Relaxed structures: CuAsO4

In CuAsO4, one Cu atom in 4 was replaced by Zn, Ag or Au. All runs used one cell of 24 atoms, in which the atoms and the lattice relaxed.

CuAsO4 (I-4), relaxed in r2SCAN+D3(BJ)-ATM:
{"group": "I-4", "cell": {"a": 5.611, "c": 4.784}, "sites": [["As", "2d", 0, 0.5, 0.75], ["Cu", "2a", 0, 0, 0], ["O", "8g", 0.1334, 0.2948, 0.9594]]}

Zn substituting for Cu in CuAsO4 (I-4), 1 in 4, spin-polarized, relaxed in r2SCAN:
{"group": "I-4", "cell": {"a": 7.924, "c": 10.141}, "sites": [["As", "8g", 0.2448, 0.7516, 0.3716], ["Cu", "2b", 0, 0, 0.5], ["Cu", "2c", 0, 0.5, 0.25], ["Cu", "2d", 0, 0.5, 0.75], ["O", "8g", 0.0715, 0.718, 0.2753], ["O", "8g", 0.0755, 0.2216, 0.0401], ["O", "8g", 0.0784, 0.2141, 0.5286], ["O", "8g", 0.0825, 0.713, 0.7752], ["Zn", "2a", 0, 0, 0]]}

Zn substituting for Cu in CuAsO4 (I-4), 1 in 4, spin-polarized, relaxed in PBEsol:
{"group": "I-4", "cell": {"a": 7.911, "c": 10.358}, "sites": [["As", "8g", 0.2435, 0.751, 0.3705], ["Cu", "2b", 0, 0, 0.5], ["Cu", "2c", 0, 0.5, 0.25], ["Cu", "2d", 0, 0.5, 0.75], ["O", "8g", 0.0667, 0.7198, 0.2764], ["O", "8g", 0.0726, 0.2227, 0.0446], ["O", "8g", 0.0759, 0.2147, 0.5316], ["O", "8g", 0.081, 0.7135, 0.7763], ["Zn", "2a", 0, 0, 0]]}

Zn substituting for Cu in CuAsO4 (I-4), 1 in 4, spin-polarized, relaxed in r2SCAN+D3(BJ)-ATM:
{"group": "I-4", "cell": {"a": 7.904, "c": 9.999}, "sites": [["As", "8g", 0.2451, 0.7517, 0.3721], ["Cu", "2b", 0, 0, 0.5], ["Cu", "2c", 0, 0.5, 0.25], ["Cu", "2d", 0, 0.5, 0.75], ["O", "8g", 0.0721, 0.7187, 0.2736], ["O", "8g", 0.0759, 0.2228, 0.037], ["O", "8g", 0.0776, 0.2151, 0.5269], ["O", "8g", 0.0815, 0.7142, 0.7744], ["Zn", "2a", 0, 0, 0]]}

Ag substituting for Cu in CuAsO4 (I-4), 1 in 4, relaxed in r2SCAN:
{"group": "I-4", "cell": {"a": 8.073, "c": 9.554}, "sites": [["Ag", "2a", 0, 0, 0], ["As", "8g", 0.2427, 0.7549, 0.3729], ["Cu", "2b", 0, 0, 0.5], ["Cu", "2c", 0, 0.5, 0.25], ["Cu", "2d", 0, 0.5, 0.75], ["O", "8g", 0.0748, 0.2097, 0.5262], ["O", "8g", 0.0782, 0.7132, 0.2669], ["O", "8g", 0.0877, 0.7089, 0.7718], ["O", "8g", 0.0939, 0.2268, 0.0156]]}

Ag substituting for Cu in CuAsO4 (I-4), 1 in 4, relaxed in PBEsol:
{"group": "I-4", "cell": {"a": 8.076, "c": 9.604}, "sites": [["Ag", "2a", 0, 0, 0], ["As", "8g", 0.2428, 0.7547, 0.3729], ["Cu", "2b", 0, 0, 0.5], ["Cu", "2c", 0, 0.5, 0.25], ["Cu", "2d", 0, 0.5, 0.75], ["O", "8g", 0.0732, 0.2104, 0.5263], ["O", "8g", 0.0767, 0.7136, 0.2668], ["O", "8g", 0.0861, 0.7094, 0.7715], ["O", "8g", 0.0926, 0.2265, 0.0152]]}

Ag substituting for Cu in CuAsO4 (I-4), 1 in 4, relaxed in r2SCAN+D3(BJ)-ATM:
{"group": "I-4", "cell": {"a": 8.05, "c": 9.468}, "sites": [["Ag", "2a", 0, 0, 0], ["As", "8g", 0.2427, 0.7548, 0.373], ["Cu", "2b", 0, 0, 0.5], ["Cu", "2c", 0, 0.5, 0.25], ["Cu", "2d", 0, 0.5, 0.75], ["O", "8g", 0.0748, 0.2106, 0.5246], ["O", "8g", 0.078, 0.714, 0.2655], ["O", "8g", 0.0873, 0.7097, 0.7707], ["O", "8g", 0.0933, 0.2276, 0.0144]]}

Au substituting for Cu in CuAsO4 (I-4), 1 in 4, relaxed in r2SCAN:
{"group": "I-4", "cell": {"a": 8.115, "c": 9.446}, "sites": [["As", "8g", 0.2429, 0.7553, 0.3729], ["Au", "2a", 0, 0, 0], ["Cu", "2b", 0, 0, 0.5], ["Cu", "2c", 0, 0.5, 0.25], ["Cu", "2d", 0, 0.5, 0.75], ["O", "8g", 0.0761, 0.2082, 0.5249], ["O", "8g", 0.0797, 0.7113, 0.2661], ["O", "8g", 0.0894, 0.7071, 0.7702], ["O", "8g", 0.0971, 0.224, 0.0116]]}

Au substituting for Cu in CuAsO4 (I-4), 1 in 4, relaxed in PBEsol:
{"group": "I-4", "cell": {"a": 8.114, "c": 9.505}, "sites": [["As", "8g", 0.243, 0.7552, 0.3728], ["Au", "2a", 0, 0, 0], ["Cu", "2b", 0, 0, 0.5], ["Cu", "2c", 0, 0.5, 0.25], ["Cu", "2d", 0, 0.5, 0.75], ["O", "8g", 0.0744, 0.2091, 0.525], ["O", "8g", 0.078, 0.7119, 0.2662], ["O", "8g", 0.0878, 0.7079, 0.7698], ["O", "8g", 0.0958, 0.2238, 0.011]]}

Au substituting for Cu in CuAsO4 (I-4), 1 in 4, relaxed in r2SCAN+D3(BJ)-ATM:
{"group": "I-4", "cell": {"a": 8.092, "c": 9.364}, "sites": [["As", "8g", 0.2428, 0.7552, 0.3728], ["Au", "2a", 0, 0, 0], ["Cu", "2b", 0, 0, 0.5], ["Cu", "2c", 0, 0.5, 0.25], ["Cu", "2d", 0, 0.5, 0.75], ["O", "8g", 0.076, 0.2091, 0.5235], ["O", "8g", 0.0792, 0.7121, 0.2648], ["O", "8g", 0.089, 0.7079, 0.7691], ["O", "8g", 0.0963, 0.225, 0.0109]]}
